Relaxed structures: AlB3N2As2

In AlB3N2As2, every Al atom was replaced by Ga or In. Each began in the structure of AlB3N2As2, and the atoms and the lattice relaxed within its symmetry.

AlB3N2As2 (Imm2), unstable to distortion according to a learned potential, relaxed in r2SCAN+D3(BJ) (VASP):
{"group": "Imm2", "cell": {"a": 3.069, "b": 15.971, "c": 4.901}, "sites": [["Al", "2b", 0, 0.5, 0.3171], ["As", "4d", 0, 0.3117, 0.3349], ["B", "2a", 0, 0, 0.335], ["B", "4d", 0, 0.2376, 0.015], ["N", "2a", 0, 0, 0.6245], ["N", "2b", 0, 0.5, 0.6902]]}

AlB3N2As2 (Imm2), unstable to distortion according to a learned potential, relaxed in PBE+D3(BJ) (VASP):
{"group": "Imm2", "cell": {"a": 3.073, "b": 15.818, "c": 4.912}, "sites": [["Al", "2b", 0, 0.5, 0.685], ["As", "4d", 0, 0.3134, 0.6623], ["B", "2a", 0, 0, 0.6687], ["B", "4d", 0, 0.2379, 0.9824], ["N", "2a", 0, 0, 0.3793], ["N", "2b", 0, 0.5, 0.311]]}

AlB3N2As2 (Imm2), unstable to distortion according to a learned potential, relaxed in LDA (CP2K):
{"group": "Imm2", "cell": {"a": 3.034, "b": 15.715, "c": 4.878}, "sites": [["Al", "2b", 0, 0.5, 0.3195], ["As", "4d", 0, 0.3125, 0.3345], ["B", "2a", 0, 0, 0.334], ["B", "4d", 0, 0.2387, 0.013], ["N", "2a", 0, 0, 0.6254], ["N", "2b", 0, 0.5, 0.6927]]}

GaB3N2As2 (Imm2), relaxed in PBE+D3(BJ) (VASP):
{"group": "Imm2", "cell": {"a": 3.085, "b": 16.047, "c": 4.997}, "sites": [["As", "4d", 0, 0.31, 0.3393], ["B", "2a", 0, 0, 0.3293], ["B", "4d", 0, 0.2391, 0.017], ["Ga", "2b", 0, 0.5, 0.3178], ["N", "2a", 0, 0, 0.6128], ["N", "2b", 0, 0.5, 0.6941]]}

GaB3N2As2 (Imm2), relaxed in LDA (CP2K):
{"group": "Imm2", "cell": {"a": 3.049, "b": 15.812, "c": 4.968}, "sites": [["As", "4d", 0, 0.3092, 0.3363], ["B", "2a", 0, 0, 0.332], ["B", "4d", 0, 0.2398, 0.0127], ["Ga", "2b", 0, 0.5, 0.322], ["N", "2a", 0, 0, 0.6167], ["N", "2b", 0, 0.5, 0.6979]]}

InB3N2As2 (Imm2), unstable to distortion according to a learned potential, relaxed in PBE+D3(BJ) (VASP):
{"group": "Imm2", "cell": {"a": 3.171, "b": 13.591, "c": 5.574}, "sites": [["As", "4d", 0, 0.2825, 0.7182], ["B", "2a", 0, 0, 0.5967], ["B", "4d", 0, 0.2626, 0.0624], ["In", "2b", 0, 0.5, 0.605], ["N", "2a", 0, 0, 0.3465], ["N", "2b", 0, 0.5, 0.2238]]}

InB3N2As2 (Imm2), unstable to distortion according to a learned potential, relaxed in LDA (CP2K):
{"group": "Imm2", "cell": {"a": 3.132, "b": 13.741, "c": 5.51}, "sites": [["As", "4d", 0, 0.2842, 0.7075], ["B", "2a", 0, 0, 0.6104], ["B", "4d", 0, 0.2592, 0.0497], ["In", "2b", 0, 0.5, 0.6164], ["N", "2a", 0, 0, 0.357], ["N", "2b", 0, 0.5, 0.2351]]}
